Magnetic moments of NiMn6SnO12 (Cm)

The starting structure is that of BiMn7O12 (Cm), with the Mn on one of its sites replaced by Ni, and Bi replaced by Sn.

Method
VASP relaxed the atoms and the lattice in PBE+U, with PBE PAW potentials (O, Mn_pv, Ni_pv, Sn_d), a 520 eV cutoff, Gaussian smearing of 0.05 eV, U = 3.9 eV on Mn d, U = 6.2 eV on Ni d and 4×4×4 k-points along the computed cell's own vectors. r2SCAN was run once at that geometry, with no U, from the same starting spins. The spins are collinear and spin–orbit coupling is left out, so no moment has an orbital part. An atom's moment is the part within a sphere round it, so the atoms' moments needn't add up to the cell's. In a test, such moments on V to Ni lay typically 0.2 to 0.4 μB from measured ordered moments. In a test, a search of spin orders like the one below ended with antiparallel spins for three in four known antiferromagnets, and with parallel ones for seven in eight ferromagnets.

Computing times, on virtual CPUs of a shared Intel Xeon server
Method | k-points | Work | Runs | Total CPU time
PBE+U (VASP) | 4×4×4 | 1 cell of 20 atoms, relaxed | 26 | 23 h
r2SCAN (VASP) | 4×4×4 | 1 cell of 20 atoms, fixed geometry | 1 | 2.4 h
A total includes any relaxation, mostly from another method's geometry, and further runs for band edges, spin states, other properties or references, whose cells and meshes can differ.

In a metal, r2SCAN tends to overstate moments. The PBE+U formation energy is against the pure elements, each relaxed by the same method but with no U on Mn or Ni. It includes the fitted corrections of Wang et al. (2021) that the Materials Project uses: −0.687 eV for each O, −1.668 eV for each Mn and −2.541 eV for each Ni. In a test on known compounds, such values lay typically 0.05 eV per atom from measured enthalpies, and over 0.18 in one case of ten. It doesn't show whether the crystal is stable against other compounds.

Structure
The crystal is monoclinic (Cm). Its 20-atom cell in fractional coordinates:
a, b, c = 6.552, 6.552, 7.548 Å; α, β, γ = 125.69°, 125.69°, 68.51°
O 0.195 0.195 0.8678
O 0.8256 0.8256 0.5274
O 0.8131 0.8131 0.111
O 0.1647 0.1647 0.4508
O 0.2985 0.6713 0.8056
O 0.6713 0.2985 0.8056
O 0.519 0.8739 0.6991
O 0.8739 0.519 0.6991
O 0.7058 0.3121 0.1809
O 0.3121 0.7058 0.1809
O 0.5123 0.14 0.324
O 0.14 0.5123 0.324
Mn 0.4836 0.4836 0.9844
Mn 0.5052 0.5052 0.5138
Mn 0.482 0.9993 0.9978
Mn 0.9993 0.482 0.9978
Mn 0.5003 0.9993 0.4939
Mn 0.9993 0.5003 0.4939
Ni 0.994 0.994 0.4905
Sn 0.9565 0.9565 0.9968

Spin moments in μB, in the same order of atoms:
PBE+U: −0.06 −0.11 −0.06 −0.13 −0.10 −0.10 −0.13 −0.13 −0.11 −0.11 −0.11 −0.11 3.95 4.00 3.94 3.94 3.68 3.68 1.78 −0.28
r2SCAN: −0.01 −0.07 −0.03 −0.08 −0.02 −0.02 −0.08 −0.08 −0.04 −0.04 −0.06 −0.06 3.82 3.86 3.77 3.77 3.50 3.50 −0.08 −0.24

Results
Property | Method and value
Net spin moment of the 20-atom cell | PBE+U gives 24.00 μB, r2SCAN gives 22.00 μB
Formation energy | PBE+U gives −1.790 eV/atom
Volume | PBE+U gives 10.68 Å³ per atom

In PBE+U the state given has parallel spins, and no gap or one of under 0.1 eV. Its spins started with sizes of 5 μB on Mn and 1 μB on Ni. The crystal was first relaxed from a start with parallel spins, and two other patterns of signs were then tried at that geometry. The first state is the one given. The nearest other had antiparallel spins that don't cancel, with a net moment of 1.54 μB for this cell, and lay 114 meV per atom of Mn or Ni above it. An order that wasn't tried may lie lower. The relaxation kept the symmetry of the atoms and their starting spins. Any distortions of under 0.02 Å were then averaged out. r2SCAN reached another spin state than PBE+U did.